Relaxed structures: RbNa2Bi

Films of RbNa2Bi were cut with (010) or (100) faces. Each has the bulk's composition, and bare surfaces. Indices refer to the conventional cell of the ordered crystal (Pmmn). The in-plane lattice was held at the bulk's, and all atoms relaxed.

RbNa2Bi (Pmmn), relaxed in r2SCAN+rVV10:
{"group": "Pmmn", "origin": 2, "cell": {"a": 5.468, "b": 7.39, "c": 7.37}, "sites": [["Bi", "2b", 0.25, 0.75, 0.7158], ["Na", "4e", 0.25, 0.0296, 0.3822], ["Rb", "2a", 0.25, 0.25, 0.9098]]}

The (010) surface of RbNa2Bi (Pmmn), 10.8 Å film, relaxed in HSE06:
12
Lattice="7.7464 0 0 0 5.4946 0 0 0 23.4779" pbc="T T F"
Na 2.829 0 6.577
Bi 2.246 2.747 8.09
Rb 7.147 0 8.188
Na 3.046 0 9.759
Na 4.756 2.747 10.102
Bi 5.594 0 11.739
Rb 0.629 2.747 11.739
Na 4.756 2.747 13.376
Na 3.046 0 13.719
Rb 7.147 0 15.29
Bi 2.246 2.747 15.388
Na 2.829 0 16.901

The (010) surface of RbNa2Bi (Pmmn), 10.8 Å film, relaxed in PBEsol:
12
Lattice="7.5999 0 0 0 5.4681 0 0 0 23.4779" pbc="T T F"
Na 2.794 0 6.611
Bi 2.171 2.734 8.126
Rb 6.991 0 8.203
Na 2.954 0 9.803
Na 4.702 2.734 10.093
Bi 5.528 0 11.739
Rb 0.641 2.734 11.739
Na 4.702 2.734 13.385
Na 2.954 0 13.675
Rb 6.991 0 15.275
Bi 2.171 2.734 15.351
Na 2.794 0 16.867

The (010) surface of RbNa2Bi (Pmmn), 10.8 Å film, relaxed in r2SCAN:
12
Lattice="7.6473 0 0 0 5.4897 0 0 0 23.4779" pbc="T T F"
Na 2.791 0 6.54
Rb 7.014 0 8.143
Bi 2.236 2.745 8.067
Na 2.995 0 9.733
Na 4.718 2.745 10.101
Bi 5.519 0 11.739
Rb 0.652 2.745 11.739
Na 4.718 2.745 13.377
Na 2.995 0 13.745
Rb 7.014 0 15.334
Bi 2.236 2.745 15.411
Na 2.791 0 16.938

The (010) surface of RbNa2Bi (Pmmn), 10.8 Å film, relaxed in r2SCAN+rVV10:
12
Lattice="7.3757 0 0 0 5.4672 0 0 0 23.4779" pbc="T T F"
Na 2.69 0 6.484
Bi 2.173 2.734 8.026
Rb 6.676 0 8.086
Na 2.85 0 9.705
Na 4.608 2.734 10.095
Bi 5.343 0 11.739
Rb 0.717 2.734 11.739
Na 4.608 2.734 13.383
Na 2.85 0 13.773
Rb 6.676 0 15.392
Bi 2.173 2.734 15.452
Na 2.69 0 16.994

The (100) surface of RbNa2Bi (Pmmn), 10.9 Å film, relaxed in HSE06:
16
Lattice="7.2815 0 0 0 7.7464 0 0 0 21.202" pbc="T T F"
Rb 3.641 0.721 6.405
Na 1.805 4.516 6.579
Na 5.476 4.516 6.579
Bi 0 2.032 6.671
Bi 3.641 5.505 9.014
Rb 0 7.097 9.242
Na 1.612 2.916 9.316
Na 5.669 2.916 9.316
Na 2.029 4.83 11.887
Na 5.253 4.83 11.887
Rb 3.641 0.649 11.96
Bi 0 2.242 12.188
Bi 3.641 5.715 14.531
Na 1.836 3.231 14.623
Na 5.446 3.231 14.623
Rb 0 7.026 14.797

The (100) surface of RbNa2Bi (Pmmn), 10.9 Å film, relaxed in PBEsol:
16
Lattice="7.2332 0 0 0 7.5999 0 0 0 21.202" pbc="T T F"
Rb 3.617 0.737 6.435
Na 1.784 4.486 6.58
Na 5.449 4.486 6.58
Bi 0 1.977 6.688
Bi 3.617 5.445 9.032
Na 1.621 2.847 9.314
Na 5.612 2.847 9.314
Rb 0 6.95 9.264
Rb 3.617 0.65 11.938
Na 1.996 4.753 11.888
Na 5.237 4.753 11.888
Bi 0 2.155 12.17
Bi 3.617 5.623 14.514
Na 1.833 3.114 14.622
Na 5.4 3.114 14.622
Rb 0 6.863 14.767

The (100) surface of RbNa2Bi (Pmmn), 10.9 Å film, relaxed in r2SCAN:
16
Lattice="7.336 0 0 0 7.6473 0 0 0 21.202" pbc="T T F"
Rb 3.668 0.733 6.401
Na 1.812 4.487 6.579
Na 5.524 4.487 6.579
Bi 0 2.007 6.684
Bi 3.668 5.426 9.023
Na 1.62 2.87 9.318
Na 5.716 2.87 9.318
Rb 0 6.983 9.26
Rb 3.668 0.664 11.942
Na 2.048 4.777 11.884
Na 5.288 4.777 11.884
Bi 0 2.221 12.179
Bi 3.668 5.64 14.518
Na 1.856 3.16 14.623
Na 5.48 3.16 14.623
Rb 0 6.914 14.801

The (100) surface of RbNa2Bi (Pmmn), 10.9 Å film, relaxed in r2SCAN+rVV10:
16
Lattice="7.3856 0 0 0 7.3757 0 0 0 21.202" pbc="T T F"
Rb 3.693 0.777 6.42
Na 1.799 4.411 6.572
Na 5.586 4.411 6.572
Bi 0 1.914 6.688
Bi 3.693 5.245 9.034
Na 1.628 2.74 9.309
Na 5.758 2.74 9.309
Rb 0 6.673 9.306
Rb 3.693 0.702 11.896
Na 2.065 4.635 11.893
Na 5.321 4.635 11.893
Bi 0 2.13 12.168
Bi 3.693 5.461 14.514
Na 1.893 2.964 14.63
Na 5.492 2.964 14.63
Rb 0 6.599 14.782
